Mo2Co3 (R-3m)

This crystal was built from Fe2Co3 (R-3m) by replacing Fe by Mo.

How was it computed?
We optimised the atoms and lattice with plane-wave r2SCAN in VASP, keeping the symmetry. We then ran MVS (VASP) on the result. For comparison we relaxed it with PBEsol (GPAW) and the machine-learned potential PET-OMat-S.

Computing times, on virtual CPUs of a shared Intel Xeon server
Method | k-points | One run
r2SCAN (VASP) | 11×11×11 | not given
r2SCAN (GPAW) | 11×11×11 | 6.6 min on 8 CPUs
PBEsol (GPAW) | 11×11×11 | 2.7 min on 8 CPUs
MVS (VASP) | 11×11×11 | not given
PET-OMat-S | n/a | under 1 s on 1 CPU
PBEsol+DMFT (w2dynamics) | 14×14×14 | not given
One run is the wall time to compute the 5-atom cell from scratch, at fixed geometry with those k-points, plus any analysis of its bands, orbitals and charges, which differs between methods. DMFT's k-points and times are for primitive cells, which can have fewer atoms, and one run covers its bands and all the iterations of its loop.

A machine-learned potential finds that this structure, once disturbed, distorts and gains at least 168 meV per atom. r2SCAN tends to overstate a metal's moments. MVS is the meta-GGA “made very simple”, a forerunner of SCAN. The density of states is a broadened average over interpolated bands, and can be 20% or more from the value at the Fermi level itself. The spins were started parallel, and another order may lie lower.

Where are the atoms?
The crystal is trigonal (R-3m). Its primitive cell in extended XYZ format, in Å:
5
Lattice="0 -2.4297 4.2546 2.1042 1.2149 4.2546 -2.1042 1.2149 4.2546" pbc="T T T"
Mo 0 0 5.075
Mo 0 0 7.689
Co 0 0 0
Co 0 0 2.503
Co 0 0 10.26

What does the calculation predict?
Method | Formation energy (eV/atom) | Spin moment per atom (μB) | Volume per atom (Å³) | Density of states at E_F (states/eV per atom)
r2SCAN | 0.176 | 1.24 | 13.05 | 0.81
PBEsol | 0.207 | 0.69 | 12.47 | 1.23
PET-OMat-S | 0.225 | n/a | 12.90 | n/a
MVS | n/a | 1.30 | n/a | 1.03

It has no band gap in r2SCAN, and the states at the Fermi level are mainly Co d and Mo d. Dynamical mean-field theory (PBEsol+DMFT in w2dynamics; U = 7.3 eV and J = 0.88 eV on Co d; U = 3.2 eV and J = 0.53 eV on Mo d) describes the paramagnet at 600 K. Such results depend on U and J. The paramagnet is a metal whose quasiparticles are damped, so its mass enhancement is rough. It has a mass enhancement of 2.5 and unscreened d moments of up to 1.1 μB.

What is known of its stability?
At 0 K, PET-OMat-S finds it unstable against strain. In r2SCAN it is unstable against its elements.